Relaxed structures: Bi2Te3

In Bi2Te3, a fraction x of the Te atoms was replaced by Se. Every composition used one cell of 10 atoms with 6 of these sites, and the atoms and the lattice relaxed.

Bi2Te3 (Cm), relaxed in r2SCAN+D3(BJ) (our DFT code):
{"group": "Cm", "cell": {"a": 7.568, "b": 4.374, "c": 10.981, "beta": 103.29}, "sites": [["Bi", "2a", 0.1295, 0, 0.3878], ["Bi", "2a", 0.4994, 0.5, 0.9975], ["Te", "2a", 0.0163, 0.5, 0.5486], ["Te", "2a", 0.2306, 0.5, 0.1932], ["Te", "2a", 0.279, 0, 0.8372]]}

Bi2Te3 (Cm), relaxed in rVV10 (our DFT code):
{"group": "Cm", "cell": {"a": 7.719, "b": 4.464, "c": 10.939, "beta": 103.63}, "sites": [["Bi", "2a", 0.0022, 0, 0.0069], ["Bi", "2a", 0.3694, 0.5, 0.6083], ["Te", "2a", 0.2236, 0.5, 0.1706], ["Te", "2a", 0.2691, 0, 0.8063], ["Te", "2a", 0.4809, 0, 0.4435]]}

Bi2Te3 (Cm), relaxed in optB86b-vdW (VASP):
{"group": "Cm", "cell": {"a": 7.583, "b": 4.386, "c": 10.862, "beta": 103.48}, "sites": [["Bi", "2a", 0.0017, 0, 0.0053], ["Bi", "2a", 0.3698, 0.5, 0.6098], ["Te", "2a", 0.2235, 0.5, 0.1704], ["Te", "2a", 0.2693, 0, 0.8065], ["Te", "2a", 0.4809, 0, 0.4437]]}

Bi2Te3 (Cm), relaxed in LDA (CP2K):
{"group": "Cm", "cell": {"a": 7.51, "b": 4.342, "c": 10.64, "beta": 103.6}, "sites": [["Bi", "2a", 0.0021, 0, 0.0068], ["Bi", "2a", 0.3695, 0.5, 0.6087], ["Te", "2a", 0.2242, 0.5, 0.1729], ["Te", "2a", 0.2691, 0, 0.806], ["Te", "2a", 0.4803, 0, 0.4412]]}

Bi2Te2Se (Cm), relaxed in r2SCAN+D3(BJ) (our DFT code):
{"group": "Cm", "cell": {"a": 21.283, "b": 4.288, "c": 7.391, "beta": 97.11}, "sites": [["Bi", "2a", 0.0011, 0, 0.9972], ["Bi", "2a", 0.1876, 0, 0.0554], ["Bi", "2a", 0.1944, 0.5, 0.5733], ["Bi", "2a", 0.4979, 0, 0.4977], ["Se", "2a", 0.0924, 0.5, 0.8634], ["Se", "2a", 0.4305, 0, 0.1393], ["Te", "2a", 0.0969, 0, 0.3712], ["Te", "2a", 0.2708, 0.5, 0.2544], ["Te", "2a", 0.2782, 0, 0.7679], ["Te", "2a", 0.4147, 0.5, 0.635]]}

Bi2Te2Se (Cm), relaxed in rVV10 (our DFT code):
{"group": "Cm", "cell": {"a": 21.16, "b": 4.374, "c": 7.543, "beta": 97.3}, "sites": [["Bi", "2a", 0.1896, 0, 0.0563], ["Bi", "2a", 0.1964, 0.5, 0.5742], ["Bi", "2a", 0.4961, 0, 0.4967], ["Bi", "2a", 0.4986, 0.5, 0.9972], ["Se", "2a", 0.0923, 0.5, 0.8625], ["Se", "2a", 0.4257, 0, 0.1378], ["Te", "2a", 0.0973, 0, 0.3712], ["Te", "2a", 0.2751, 0.5, 0.2552], ["Te", "2a", 0.2821, 0, 0.77], ["Te", "2a", 0.4113, 0.5, 0.6337]]}

Bi2Te2Se (Cm), relaxed in optB86b-vdW (VASP):
{"group": "Cm", "cell": {"a": 21.049, "b": 4.3, "c": 7.406, "beta": 97.18}, "sites": [["Bi", "2a", 0.0004, 0, 0.0031], ["Bi", "2a", 0.0031, 0.5, 0.502], ["Bi", "2a", 0.3043, 0, 0.4251], ["Bi", "2a", 0.3115, 0.5, 0.9451], ["Se", "2a", 0.0734, 0.5, 0.862], ["Se", "2a", 0.4076, 0, 0.1374], ["Te", "2a", 0.0888, 0, 0.3663], ["Te", "2a", 0.2178, 0.5, 0.2305], ["Te", "2a", 0.2258, 0, 0.7452], ["Te", "2a", 0.4027, 0.5, 0.6286]]}

Bi2TeSe2 (Cm), relaxed in r2SCAN+D3(BJ) (our DFT code):
{"group": "Cm", "cell": {"a": 20.666, "b": 4.208, "c": 7.246, "beta": 95.32}, "sites": [["Bi", "2a", 0.3085, 0, 0.4465], ["Bi", "2a", 0.3095, 0.5, 0.9396], ["Bi", "2a", 0.4972, 0, 0.4888], ["Bi", "2a", 0.4993, 0.5, 0.9967], ["Se", "2a", 0.0725, 0, 0.3476], ["Se", "2a", 0.2345, 0, 0.7557], ["Se", "2a", 0.4017, 0, 0.1317], ["Se", "2a", 0.4053, 0.5, 0.6348], ["Te", "2a", 0.0855, 0.5, 0.8481], ["Te", "2a", 0.2216, 0.5, 0.2556]]}

Bi2TeSe2 (Cm), relaxed in rVV10 (our DFT code):
{"group": "Cm", "cell": {"a": 20.533, "b": 4.297, "c": 7.393, "beta": 95.5}, "sites": [["Bi", "2a", 0.0014, 0, 0.9972], ["Bi", "2a", 0.3066, 0, 0.4462], ["Bi", "2a", 0.3075, 0.5, 0.9388], ["Bi", "2a", 0.4994, 0, 0.4889], ["Se", "2a", 0.0769, 0, 0.3493], ["Se", "2a", 0.2301, 0, 0.7542], ["Se", "2a", 0.4011, 0, 0.1316], ["Se", "2a", 0.4054, 0.5, 0.635], ["Te", "2a", 0.0894, 0.5, 0.8492], ["Te", "2a", 0.2177, 0.5, 0.2549]]}

Bi2TeSe2 (Cm), relaxed in optB86b-vdW (VASP):
{"group": "Cm", "cell": {"a": 20.445, "b": 4.222, "c": 7.264, "beta": 95.55}, "sites": [["Bi", "2a", 0.0014, 0.5, 0.5104], ["Bi", "2a", 0.192, 0, 0.0615], ["Bi", "2a", 0.1921, 0.5, 0.5545], ["Bi", "2a", 0.4997, 0.5, 0.0024], ["Se", "2a", 0.0948, 0, 0.3651], ["Se", "2a", 0.0986, 0.5, 0.8686], ["Se", "2a", 0.2695, 0.5, 0.2469], ["Se", "2a", 0.4235, 0.5, 0.6498], ["Te", "2a", 0.2818, 0, 0.7461], ["Te", "2a", 0.411, 0, 0.1496]]}

Bi2TeSe2 (Cm), relaxed in SCAN+rVV10 (VASP):
{"group": "Cm", "cell": {"a": 20.604, "b": 4.201, "c": 7.236, "beta": 95.47}, "sites": [["Bi", "2a", 0.3081, 0, 0.4448], ["Bi", "2a", 0.309, 0.5, 0.9402], ["Bi", "2a", 0.4977, 0, 0.4905], ["Bi", "2a", 0.4999, 0.5, 0.9965], ["Se", "2a", 0.0739, 0, 0.3489], ["Se", "2a", 0.2331, 0, 0.7539], ["Se", "2a", 0.4016, 0, 0.1316], ["Se", "2a", 0.4053, 0.5, 0.6348], ["Te", "2a", 0.0869, 0.5, 0.8498], ["Te", "2a", 0.2201, 0.5, 0.2541]]}

Bi2TeSe2 (Cm), relaxed in LDA (CP2K):
{"group": "Cm", "cell": {"a": 19.964, "b": 4.176, "c": 7.183, "beta": 95.38}, "sites": [["Bi", "2a", 0.001, 0, 0.9968], ["Bi", "2a", 0.3071, 0, 0.4468], ["Bi", "2a", 0.3077, 0.5, 0.9394], ["Bi", "2a", 0.4992, 0, 0.488], ["Se", "2a", 0.0781, 0, 0.3482], ["Se", "2a", 0.229, 0, 0.7551], ["Se", "2a", 0.4011, 0, 0.1318], ["Se", "2a", 0.4053, 0.5, 0.6345], ["Te", "2a", 0.0905, 0.5, 0.8489], ["Te", "2a", 0.2166, 0.5, 0.2557]]}

Bi4TeSe5 (Cm), relaxed in rVV10 (our DFT code):
{"group": "Cm", "cell": {"a": 20.279, "b": 4.252, "c": 7.344, "beta": 96.88}, "sites": [["Bi", "2a", 0.1941, 0, 0.0687], ["Bi", "2a", 0.1943, 0.5, 0.5598], ["Bi", "2a", 0.4958, 0.5, 0.9997], ["Bi", "2a", 0.4968, 0, 0.4985], ["Se", "2a", 0.0939, 0, 0.364], ["Se", "2a", 0.0955, 0.5, 0.8672], ["Se", "2a", 0.2733, 0.5, 0.2578], ["Se", "2a", 0.4174, 0, 0.1416], ["Se", "2a", 0.4186, 0.5, 0.6378], ["Te", "2a", 0.2848, 0, 0.7597]]}

Bi4TeSe5 (Cm), relaxed in optB86b-vdW (VASP):
{"group": "Cm", "cell": {"a": 20.193, "b": 4.181, "c": 7.217, "beta": 96.79}, "sites": [["Bi", "2a", 0.0022, 0.5, 0.501], ["Bi", "2a", 0.0033, 0, 0.0002], ["Bi", "2a", 0.3067, 0, 0.4398], ["Bi", "2a", 0.307, 0.5, 0.9321], ["Se", "2a", 0.081, 0, 0.3621], ["Se", "2a", 0.0819, 0.5, 0.8584], ["Se", "2a", 0.2275, 0, 0.7425], ["Se", "2a", 0.4046, 0, 0.1328], ["Se", "2a", 0.4059, 0.5, 0.6357], ["Te", "2a", 0.2155, 0.5, 0.2405]]}

Bi2Se3 (Cm), relaxed in r2SCAN+D3(BJ) (our DFT code):
{"group": "Cm", "cell": {"a": 7.142, "b": 4.13, "c": 10.217, "beta": 103.51}, "sites": [["Bi", "2a", 0.0021, 0, 0.0062], ["Bi", "2a", 0.3691, 0.5, 0.6082], ["Se", "2a", 0.2211, 0.5, 0.1628], ["Se", "2a", 0.2695, 0, 0.807], ["Se", "2a", 0.4834, 0, 0.4515]]}

Bi2Se3 (Cm), relaxed in rVV10 (our DFT code):
{"group": "Cm", "cell": {"a": 7.288, "b": 4.216, "c": 10.175, "beta": 103.86}, "sites": [["Bi", "2a", 0.1323, 0, 0.3958], ["Bi", "2a", 0.4962, 0.5, 0.9894], ["Se", "2a", 0.0196, 0.5, 0.5569], ["Se", "2a", 0.2306, 0.5, 0.1934], ["Se", "2a", 0.276, 0, 0.8289]]}

Bi2Se3 (Cm), relaxed in optB86b-vdW (VASP):
{"group": "Cm", "cell": {"a": 7.164, "b": 4.145, "c": 10.134, "beta": 103.68}, "sites": [["Bi", "2a", 0.1316, 0, 0.3937], ["Bi", "2a", 0.497, 0.5, 0.9916], ["Se", "2a", 0.0192, 0.5, 0.5555], ["Se", "2a", 0.2305, 0.5, 0.1933], ["Se", "2a", 0.2765, 0, 0.8303]]}

Bi2Se3 (Cm), relaxed in LDA (CP2K):
{"group": "Cm", "cell": {"a": 7.078, "b": 4.096, "c": 9.867, "beta": 103.89}, "sites": [["Bi", "2a", 0.1322, 0, 0.3957], ["Bi", "2a", 0.4962, 0.5, 0.9893], ["Se", "2a", 0.021, 0.5, 0.5607], ["Se", "2a", 0.2306, 0.5, 0.1936], ["Se", "2a", 0.2748, 0, 0.8251]]}
